Relaxed structures: YFBr2

One point defect at a time was put into a sheet of YFBr2: F vacancy; Y vacancy; Br vacancy. The perfect cell has 36 atoms. Its lattice was held, and the atoms relaxed.

A sheet of YFBr2, relaxed in HSE06:
36
Lattice="12.3651 0 0 0 12.9595 0 0 0 16.8747" pbc="T T F"
Br 2.061 0 6.52
Br 6.183 0 6.52
Br 10.304 0 6.52
Br 2.061 4.32 6.52
Br 6.183 4.32 6.52
Br 10.304 4.32 6.52
Br 2.061 8.64 6.52
Br 6.183 8.64 6.52
Br 10.304 8.64 6.52
Y 0 0 8.437
Y 4.122 0 8.437
Y 8.243 0 8.437
F 0 2.16 8.437
F 4.122 2.16 8.437
F 8.243 2.16 8.437
Y 0 4.32 8.437
Y 4.122 4.32 8.437
Y 8.243 4.32 8.437
F 0 6.48 8.437
F 4.122 6.48 8.437
F 8.243 6.48 8.437
Y 0 8.64 8.437
Y 4.122 8.64 8.437
Y 8.243 8.64 8.437
F 0 10.8 8.437
F 4.122 10.8 8.437
F 8.243 10.8 8.437
Br 2.061 0 10.355
Br 6.183 0 10.355
Br 10.304 0 10.355
Br 2.061 4.32 10.355
Br 6.183 4.32 10.355
Br 10.304 4.32 10.355
Br 2.061 8.64 10.355
Br 6.183 8.64 10.355
Br 10.304 8.64 10.355

A sheet of YFBr2, relaxed in PBEsol:
36
Lattice="12.1767 0 0 0 12.9008 0 0 0 16.8747" pbc="T T F"
Br 2.029 0 6.521
Br 6.088 0 6.521
Br 10.147 0 6.521
Br 2.029 4.3 6.521
Br 6.088 4.3 6.521
Br 10.147 4.3 6.521
Br 2.029 8.601 6.521
Br 6.088 8.601 6.521
Br 10.147 8.601 6.521
Y 0 0 8.437
Y 4.059 0 8.437
Y 8.118 0 8.437
F 0 2.15 8.437
F 4.059 2.15 8.437
F 8.118 2.15 8.437
Y 0 4.3 8.437
Y 4.059 4.3 8.437
Y 8.118 4.3 8.437
F 0 6.45 8.437
F 4.059 6.45 8.437
F 8.118 6.45 8.437
Y 0 8.601 8.437
Y 4.059 8.601 8.437
Y 8.118 8.601 8.437
F 0 10.751 8.437
F 4.059 10.751 8.437
F 8.118 10.751 8.437
Br 2.029 0 10.354
Br 6.088 0 10.354
Br 10.147 0 10.354
Br 2.029 4.3 10.354
Br 6.088 4.3 10.354
Br 10.147 4.3 10.354
Br 2.029 8.601 10.354
Br 6.088 8.601 10.354
Br 10.147 8.601 10.354

A sheet of YFBr2, relaxed in r2SCAN:
36
Lattice="12.3218 0 0 0 12.9617 0 0 0 16.8747" pbc="T T F"
Br 2.054 0 6.513
Br 6.161 0 6.513
Br 10.268 0 6.513
Br 2.054 4.321 6.513
Br 6.161 4.321 6.513
Br 10.268 4.321 6.513
Br 2.054 8.641 6.513
Br 6.161 8.641 6.513
Br 10.268 8.641 6.513
Y 0 0 8.437
Y 4.107 0 8.437
Y 8.215 0 8.437
F 0 2.16 8.437
F 4.107 2.16 8.437
F 8.215 2.16 8.437
Y 0 4.321 8.437
Y 4.107 4.321 8.437
Y 8.215 4.321 8.437
F 0 6.481 8.437
F 4.107 6.481 8.437
F 8.215 6.481 8.437
Y 0 8.641 8.437
Y 4.107 8.641 8.437
Y 8.215 8.641 8.437
F 0 10.801 8.437
F 4.107 10.801 8.437
F 8.215 10.801 8.437
Br 2.054 0 10.362
Br 6.161 0 10.362
Br 10.268 0 10.362
Br 2.054 4.321 10.362
Br 6.161 4.321 10.362
Br 10.268 4.321 10.362
Br 2.054 8.641 10.362
Br 6.161 8.641 10.362
Br 10.268 8.641 10.362

A neutral F vacancy in a sheet of YFBr2, 36-atom cell, spin-polarized, relaxed in HSE06:
35
Lattice="12.3651 0 0 0 12.9595 0 0 0 16.8747" pbc="T T F"
Br 2.051 0.062 6.528
Br 10.315 0.062 6.528
Br 2.051 4.258 6.528
Br 6.183 4.343 6.52
Br 10.315 4.258 6.528
Br 2.059 8.64 6.518
Br 6.183 8.64 6.524
Br 10.306 8.64 6.518
Br 6.183 12.937 6.52
Y 0 0.035 8.437
Y 4.12 0.003 8.437
Y 8.245 0.003 8.437
F 4.167 2.16 8.437
F 8.198 2.16 8.437
Y 0 4.285 8.437
Y 4.12 4.317 8.437
Y 8.245 4.317 8.437
F 0 6.467 8.437
F 4.1 6.478 8.437
F 8.265 6.478 8.437
Y 0 8.64 8.437
Y 4.117 8.64 8.437
Y 8.248 8.64 8.437
F 0 10.812 8.437
F 4.1 10.802 8.437
F 8.265 10.802 8.437
Br 2.051 0.062 10.347
Br 10.315 0.062 10.347
Br 2.051 4.258 10.347
Br 10.315 4.258 10.347
Br 6.183 4.343 10.355
Br 2.059 8.64 10.356
Br 6.183 8.64 10.35
Br 10.306 8.64 10.356
Br 6.183 12.937 10.355

A neutral F vacancy in a sheet of YFBr2, 36-atom cell, spin-polarized, relaxed in PBEsol:
35
Lattice="12.1767 0 0 0 12.9008 0 0 0 16.8747" pbc="T T F"
Br 2.019 0.085 6.531
Br 10.157 0.085 6.531
Br 2.019 4.215 6.531
Br 10.157 4.215 6.531
Br 6.088 4.338 6.519
Br 2.026 8.601 6.519
Br 6.088 8.601 6.527
Br 10.151 8.601 6.519
Br 6.088 12.863 6.519
Y 0 0.036 8.437
Y 4.06 0.003 8.437
Y 8.117 0.003 8.437
F 4.129 2.15 8.437
F 8.048 2.15 8.437
Y 0 4.264 8.437
Y 4.06 4.297 8.437
Y 8.117 4.297 8.437
F 0 6.435 8.437
F 4.027 6.449 8.437
F 8.15 6.449 8.437
Y 0 8.601 8.437
Y 4.053 8.601 8.437
Y 8.123 8.601 8.437
F 0 10.766 8.437
F 4.027 10.752 8.437
F 8.15 10.752 8.437
Br 2.019 0.085 10.343
Br 10.157 0.085 10.343
Br 2.019 4.215 10.343
Br 10.157 4.215 10.343
Br 6.088 8.601 10.348
Br 6.088 4.338 10.355
Br 2.026 8.601 10.356
Br 10.151 8.601 10.356
Br 6.088 12.863 10.355

A neutral F vacancy in a sheet of YFBr2, 36-atom cell, spin-polarized, relaxed in r2SCAN:
35
Lattice="12.3218 0 0 0 12.9617 0 0 0 16.8747" pbc="T T F"
Br 2.045 0.052 6.519
Br 10.276 0.052 6.519
Br 2.045 4.269 6.519
Br 6.161 4.341 6.513
Br 10.276 4.269 6.519
Br 2.052 8.641 6.511
Br 6.161 8.641 6.517
Br 10.269 8.641 6.511
Br 6.161 12.941 6.513
Y 0 0.045 8.437
Y 4.107 0.002 8.437
Y 8.215 0.002 8.437
F 4.148 2.16 8.437
F 8.173 2.16 8.437
Y 0 4.275 8.437
Y 4.107 4.318 8.437
Y 8.215 4.318 8.437
F 0 6.464 8.437
F 4.089 6.479 8.437
F 8.232 6.479 8.437
Y 0 8.641 8.437
Y 4.103 8.641 8.437
Y 8.219 8.641 8.437
F 0 10.818 8.437
F 4.089 10.803 8.437
F 8.232 10.803 8.437
Br 2.045 0.052 10.356
Br 10.276 0.052 10.356
Br 2.045 4.269 10.356
Br 6.161 4.341 10.362
Br 10.276 4.269 10.356
Br 2.052 8.641 10.363
Br 6.161 8.641 10.358
Br 10.269 8.641 10.363
Br 6.161 12.941 10.362

A neutral Y vacancy in a sheet of YFBr2, 36-atom cell, spin-polarized, relaxed in HSE06:
35
Lattice="12.3651 0 0 0 12.9595 0 0 0 16.8747" pbc="T T F"
Br 6.183 0 6.426
Br 2.117 4.332 6.504
Br 6.183 4.285 6.511
Br 10.248 4.332 6.504
Br 2.117 8.628 6.504
Br 10.248 8.628 6.504
Br 6.183 8.675 6.511
Br 1.749 0 7.173
Br 10.616 0 7.173
Y 4.257 0 8.437
Y 8.109 0 8.437
F 4.212 2.133 8.437
F 8.153 2.133 8.437
F 0 2.3 8.437
Y 0 4.293 8.437
Y 4.12 4.329 8.437
Y 8.245 4.329 8.437
F 0 6.48 8.437
F 4.193 6.48 8.437
F 8.172 6.48 8.437
Y 4.12 8.63 8.437
Y 8.245 8.63 8.437
Y 0 8.666 8.437
F 0 10.66 8.437
F 4.212 10.826 8.437
F 8.153 10.826 8.437
Br 1.749 0 9.701
Br 10.616 0 9.701
Br 6.183 0 10.449
Br 2.117 4.332 10.371
Br 6.183 4.285 10.364
Br 10.248 4.332 10.371
Br 2.117 8.628 10.371
Br 10.248 8.628 10.371
Br 6.183 8.675 10.364

A neutral Y vacancy in a sheet of YFBr2, 36-atom cell, spin-polarized, relaxed in PBEsol:
35
Lattice="12.1767 0 0 0 12.9008 0 0 0 16.8747" pbc="T T F"
Br 6.088 0 6.423
Br 2.081 4.315 6.508
Br 6.088 4.26 6.512
Br 10.096 4.315 6.508
Br 2.081 8.586 6.508
Br 6.088 8.641 6.512
Br 10.096 8.586 6.508
Br 1.71 0 7.17
Br 10.467 0 7.17
Y 4.194 0 8.437
Y 7.982 0 8.437
F 4.152 2.125 8.437
F 8.024 2.125 8.437
F 0 2.271 8.437
Y 0 4.268 8.437
Y 4.058 4.309 8.437
Y 8.118 4.309 8.437
F 0 6.45 8.437
F 4.141 6.45 8.437
F 8.035 6.45 8.437
Y 0 8.633 8.437
Y 4.058 8.591 8.437
Y 8.118 8.591 8.437
F 0 10.63 8.437
F 4.152 10.776 8.437
F 8.024 10.776 8.437
Br 1.71 0 9.704
Br 10.467 0 9.704
Br 2.081 4.315 10.367
Br 6.088 4.26 10.363
Br 10.096 4.315 10.367
Br 2.081 8.586 10.367
Br 6.088 8.641 10.363
Br 10.096 8.586 10.367
Br 6.088 0 10.452

A neutral Y vacancy in a sheet of YFBr2, 36-atom cell, spin-polarized, relaxed in r2SCAN:
35
Lattice="12.3218 0 0 0 12.9617 0 0 0 16.8747" pbc="T T F"
Br 6.161 0 6.416
Br 2.106 4.33 6.498
Br 6.161 4.288 6.504
Br 10.216 4.33 6.498
Br 2.106 8.632 6.498
Br 10.216 8.632 6.498
Br 6.161 8.673 6.504
Br 1.744 0 7.159
Br 10.578 0 7.159
Y 4.244 0 8.437
Y 8.078 0 8.437
F 4.204 2.136 8.437
F 8.118 2.136 8.437
F 0 2.283 8.437
Y 0 4.287 8.437
Y 4.106 4.329 8.437
Y 8.216 4.329 8.437
F 0 6.481 8.437
F 4.18 6.481 8.437
F 8.142 6.481 8.437
Y 4.106 8.632 8.437
Y 8.216 8.632 8.437
Y 0 8.675 8.437
F 0 10.678 8.437
F 4.204 10.826 8.437
F 8.118 10.826 8.437
Br 1.744 0 9.716
Br 10.578 0 9.716
Br 2.106 4.33 10.377
Br 6.161 4.288 10.371
Br 10.216 4.33 10.377
Br 2.106 8.632 10.377
Br 10.216 8.632 10.377
Br 6.161 8.673 10.371
Br 6.161 0 10.459

A neutral Br vacancy in a sheet of YFBr2, 36-atom cell, spin-polarized, relaxed in HSE06:
35
Lattice="12.3651 0 0 0 12.9595 0 0 0 16.8747" pbc="T T F"
Br 6.236 0 6.507
Br 10.25 0 6.507
Br 2.061 4.181 6.463
Br 6.204 4.326 6.49
Br 10.282 4.326 6.49
Br 6.204 8.634 6.49
Br 10.282 8.634 6.49
Br 2.061 8.778 6.463
F 0.045 6.48 8.34
F 4.077 6.48 8.34
F 4.215 2.127 8.405
F 12.272 2.127 8.405
Y 4.129 4.305 8.38
Y 8.243 4.32 8.437
Y 12.358 4.305 8.38
F 8.243 6.48 8.449
Y 8.243 8.639 8.437
Y 4.129 8.654 8.38
Y 12.358 8.654 8.38
F 4.215 10.833 8.405
F 12.272 10.833 8.405
F 8.243 2.188 8.525
F 8.243 10.772 8.525
Y 8.243 0 8.557
Y 4.569 0 8.675
Y 11.918 0 8.675
Br 2.061 0 9.963
Br 2.061 4.294 10.288
Br 6.148 4.356 10.328
Br 10.339 4.356 10.328
Br 6.148 8.604 10.328
Br 10.339 8.604 10.328
Br 2.061 8.666 10.288
Br 6.33 0 10.704
Br 10.156 0 10.704

A neutral Br vacancy in a sheet of YFBr2, 36-atom cell, spin-polarized, relaxed in PBEsol:
35
Lattice="12.1767 0 0 0 12.9008 0 0 0 16.8747" pbc="T T F"
Br 2.029 4.193 6.445
Br 2.029 8.708 6.445
Br 6.115 4.281 6.482
Br 10.121 4.281 6.482
Br 6.115 8.62 6.482
Br 10.121 8.62 6.482
Br 6.14 0 6.555
Br 10.096 0 6.555
F 0.033 6.45 8.325
F 4.025 6.45 8.325
F 4.101 2.108 8.393
F 12.134 2.108 8.393
Y 4.062 4.285 8.365
Y 8.118 4.299 8.432
Y 12.174 4.285 8.365
F 8.118 6.45 8.441
Y 4.062 8.616 8.365
Y 8.118 8.602 8.432
Y 12.174 8.616 8.365
F 4.101 10.793 8.393
F 12.134 10.793 8.393
F 8.118 2.168 8.54
F 8.118 10.733 8.54
Y 8.118 0 8.568
Y 4.454 0 8.701
Y 11.782 0 8.701
Br 2.029 0 10.082
Br 2.029 4.285 10.276
Br 6.048 4.327 10.317
Br 10.188 4.327 10.317
Br 2.029 8.616 10.276
Br 6.048 8.574 10.317
Br 10.188 8.574 10.317
Br 6.236 0 10.696
Br 9.999 0 10.696

A neutral Br vacancy in a sheet of YFBr2, 36-atom cell, spin-polarized, relaxed in r2SCAN:
35
Lattice="12.3218 0 0 0 12.9617 0 0 0 16.8747" pbc="T T F"
Br 6.221 0 6.498
Br 10.208 0 6.498
Br 2.054 4.2 6.455
Br 6.185 4.326 6.484
Br 10.244 4.326 6.484
Br 6.185 8.635 6.484
Br 10.244 8.635 6.484
Br 2.054 8.762 6.455
F 0.042 6.481 8.343
F 4.065 6.481 8.343
F 4.196 2.128 8.395
F 12.233 2.128 8.395
Y 4.114 4.306 8.379
Y 8.215 4.321 8.438
Y 12.315 4.306 8.379
Y 8.215 8.641 8.438
Y 4.114 8.656 8.379
Y 12.315 8.656 8.379
F 4.196 10.834 8.395
F 12.233 10.834 8.395
F 8.215 2.184 8.53
F 8.215 6.481 8.454
F 8.215 10.778 8.53
Y 8.215 0 8.56
Y 4.548 0 8.672
Y 11.881 0 8.672
Br 2.054 0 9.983
Br 2.054 4.292 10.295
Br 6.126 4.353 10.336
Br 10.303 4.353 10.336
Br 6.126 8.609 10.336
Br 10.303 8.609 10.336
Br 2.054 8.67 10.295
Br 6.305 0 10.715
Br 10.124 0 10.715
